Relaxed structures: Na2AgSb

The amount of Ge in Na2AgSb was varied, by putting it in place of one Sb atom in cells of 32 and 16 atoms. In each cell the atoms and the lattice relaxed.

Na2AgSb (Cmcm), relaxed in PBE (VASP):
{"group": "Cmcm", "cell": {"a": 9.336, "b": 7.891, "c": 5.843}, "sites": [["Ag", "4b", 0, 0.5, 0], ["Na", "8g", 0.1783, 0.1515, 0.75], ["Sb", "4c", 0, 0.208, 0.25]]}

Ge substituting for Sb in Na2AgSb (Cmcm), 12.5% Ge, spin-polarized, relaxed in PBE (VASP):
{"group": "Fmm2", "cell": {"a": 11.632, "b": 18.658, "c": 15.657}, "sites": [["Ag", "8d", 0.1231, 0, 0.6301], ["Ag", "8d", 0.1263, 0, 0.1267], ["Ag", "16e", 0.1249, 0.2493, 0.8748], ["Ge", "4a", 0, 0, 0.7688], ["Na", "8c", 0, 0.0885, 0.9459], ["Na", "8c", 0, 0.0895, 0.4523], ["Na", "8c", 0, 0.1579, 0.7], ["Na", "8c", 0, 0.1614, 0.202], ["Na", "16e", 0.2479, 0.0887, 0.7982], ["Na", "16e", 0.2494, 0.1608, 0.0488], ["Sb", "4a", 0, 0, 0.2728], ["Sb", "8b", 0.25, 0.25, 0.2282], ["Sb", "8c", 0, 0.2493, 0.0216], ["Sb", "8d", 0.2492, 0, 0.9789]]}

Ge substituting for Sb in Na2AgSb (Cmcm), 25% Ge, spin-polarized, relaxed in PBE (VASP):
{"group": "Imm2", "cell": {"a": 9.313, "b": 11.523, "c": 7.793}, "sites": [["Ag", "4d", 0, 0.1226, 0.5114], ["Ag", "4d", 0, 0.373, 0.5017], ["Ge", "2a", 0, 0, 0.7908], ["Na", "4c", 0.1766, 0, 0.1452], ["Na", "4c", 0.1835, 0.5, 0.1493], ["Na", "8e", 0.1773, 0.249, 0.8468], ["Sb", "2b", 0, 0.5, 0.795], ["Sb", "4d", 0, 0.2473, 0.2059]]}
